Relaxed structures: IrPt3Si4

Shear strain was applied to IrPt3Si4 between [001] and [010]. The strain is the decrease of the right angle between them, in hundredths of a radian. Indices refer to the conventional cell of the ordered crystal (Pm). Only the atoms relaxed in the strained cells.

IrPt3Si4 (Pm), +1.5% shear strain between [001] and [010], relaxed in PBE (ABINIT):
8
Lattice="-0.0344 -0.0003 -5.5455 -0.0271 -3.6172 0 -6.0235 -0.0452 0" pbc="T T T"
Pt -4.892 -1.853 -5.536
Si -3.571 -0.042 -4.495
Si -0.502 -1.825 -3.729
Ir -4.225 -1.836 -2.759
Pt -1.861 -0.02 -2.791
Si -5.538 -3.645 -1.826
Si -2.548 -1.813 -1.018
Pt -1.203 -3.617 -0.029

IrPt3Si4 (Pm), +3% shear strain between [001] and [010], relaxed in PBE (ABINIT):
8
Lattice="-0.0344 -0.0005 -5.5455 -0.0543 -3.6172 0 -6.0235 -0.0903 0" pbc="T T T"
Pt -4.905 -1.897 -5.536
Si -3.571 -0.084 -4.495
Si -0.516 -1.841 -3.73
Ir -4.239 -1.863 -2.759
Pt -1.862 -0.041 -2.791
Si -5.565 -3.673 -1.825
Si -2.562 -1.816 -1.018
Pt -1.229 -3.616 -0.028

IrPt3Si4 (Pm), +4.5% shear strain between [001] and [010], relaxed in PBE (ABINIT):
8
Lattice="-0.0344 -0.0008 -5.5455 -0.0814 -3.6172 0 -6.0235 -0.1355 0" pbc="T T T"
Pt -4.919 -1.945 -5.536
Si -3.571 -0.127 -4.494
Si -0.529 -1.857 -3.731
Ir -4.253 -1.888 -2.759
Pt -1.862 -0.059 -2.791
Si -5.592 -3.7 -1.824
Si -2.575 -1.82 -1.019
Pt -1.255 -3.617 -0.028
